HgPbF6 (P-3)

HgPbF6 was modelled from CuPbF6 (R-3) by rearranging the Cu and Pb atoms into a pattern of space group P-3, then replacing Cu by Hg.

The geometry is from PBEsol (Quantum ESPRESSO, 45 Ry cutoff) under symmetry constraints. Values from the machine-learned potential SevenNet-0 follow a separate relaxation.

Computing times, on virtual CPUs of a shared Intel Xeon server
Method | k-points | One run
PBEsol (Quantum ESPRESSO) | 7×7×2 | 3.5 min on 16 CPUs
r2SCAN (VASP) | 7×7×2 | not given
v2-sregTM (VASP) | 7×7×2 | not given
HSE06 (VASP) | 4×4×1 | not given
SevenNet-0 | n/a | under 1 s on 1 CPU
One run is the wall time to compute the 24-atom cell from scratch, at fixed geometry with those k-points, plus any analysis of its bands, orbitals and charges, which differs between methods.

The density of states is a broadened average over interpolated bands, and can be 20% or more from the value at the Fermi level itself.

The crystal is trigonal, P-3 (No. 147), with a = 5.993 Å, c = 15.184 Å. Its sites are F 6g (0.3280, 0.1185, 0.4199), 6g (0.0112, 0.5806, 0.2532), 6g (0.0974, 0.3554, 0.0948); Hg 2d (2/3, 1/3, 0.3385), 1b (0, 0, 1/2); Pb 1a (0, 0, 0), 2d (1/3, 2/3, 0.1759).

Property | Method and value
Formation energy (eV/atom) | PBEsol gives −1.638, SevenNet-0 gives −1.644
Volume per atom (Å³) | PBEsol gives 19.68, SevenNet-0 gives 18.76
Bulk modulus (GPa) | SevenNet-0 gives 10
Density of states within 0.4 eV of E_F (states/eV per atom) | PBEsol gives 0.15

It has no band gap in PBEsol, and the states at the Fermi level are mainly F p and Hg d.

At 0 K, SevenNet-0 finds no imaginary vibration at the zone centre.